Relaxed structures: CsGeBrI2

In CsGeBrI2, every Ge atom was replaced by Sn or Pb. Each began in the structure of CsGeBrI2, and the atoms and the lattice relaxed within its symmetry.

CsGeBrI2 (P4/mmm), unstable to distortion according to a learned potential, relaxed in r2SCAN (VASP):
{"group": "P4/mmm", "cell": {"a": 5.981, "c": 5.52}, "sites": [["Br", "1b", 0, 0, 0.5], ["Cs", "1d", 0.5, 0.5, 0.5], ["Ge", "1a", 0, 0, 0], ["I", "2f", 0, 0.5, 0]]}

CsSnBrI2 (P4/mmm), held on the lattice of CsGeBrI2, relaxed in r2SCAN (VASP):
{"group": "P4/mmm", "cell": {"a": 5.981, "c": 5.52}, "sites": [["Br", "1b", 0, 0, 0.5], ["Cs", "1d", 0.5, 0.5, 0.5], ["I", "2f", 0, 0.5, 0], ["Sn", "1a", 0, 0, 0]]}

CsSnBrI2 (P4/mmm), held on the lattice of CsGeBrI2, relaxed in PBEsol (GPAW):
{"group": "P4/mmm", "cell": {"a": 5.895, "c": 5.442}, "sites": [["Br", "1b", 0, 0, 0.5], ["Cs", "1d", 0.5, 0.5, 0.5], ["I", "2f", 0, 0.5, 0], ["Sn", "1a", 0, 0, 0]]}
